Computed properties of Cd2SbI (P4/mmm)

Cd2SbI was built from Pb2AsCl (Pmm2; itself made from PbS by substitution) by replacing As by Sb, then replacing Cl by I, then replacing Pb by Cd.

PBE: plane-wave DFT (VASP), gave the structure
PET-MAD-S 1.6: machine-learned potential, relaxed for itself

Computing times, on virtual CPUs of a shared server
Method | k-points | One run
PBE (VASP) | 8×6×8 | 40 s on 1 CPU
PET-MAD-S 1.6 | n/a | under 1 s on 1 CPU
One run is the wall time to compute the 4-atom cell from scratch, at fixed geometry with those k-points, plus any analysis of its bands, orbitals and charges, which differs between methods.

A machine-learned potential finds that this structure, once disturbed, distorts and gains at least 49 meV per atom. The density of states is a broadened average over interpolated bands, and can be 20% or more from the value at the Fermi level itself. The formation energy's elemental references include the I2 molecule. The Fermi velocity is from interpolated bands, which at times puts it 10 to 20% too low.

Property | Method and value
Formation energy (eV/atom) | PBE gives −0.138, PET-MAD-S 1.6 gives −0.224
Volume per atom (Å³) | PBE gives 30.10, PET-MAD-S 1.6 gives 29.06
Bulk modulus (GPa) | PET-MAD-S 1.6 gives 39
Density of states at E_F (states/eV per atom) | PBE gives 0.33
Mean Fermi velocity (10⁵ m/s) | PBE gives 8.6

It has no band gap in PBE, and the states at the Fermi level are mainly Sb p and Cd s.

At 0 K, PET-MAD-S 1.6 finds it unstable, with imaginary vibration in a supercell of 32 atoms (down to 65i cm⁻¹).

The crystal is tetragonal (P4/mmm). Its primitive cell in fractional coordinates:
a, b, c = 4.413, 6.183, 4.413 Å; α, β, γ = 90°, 90°, 90°
I 0 0.5 0.25
Sb 0.5 0 0.75
Cd 0 0 0.25
Cd 0.5 0.5 0.75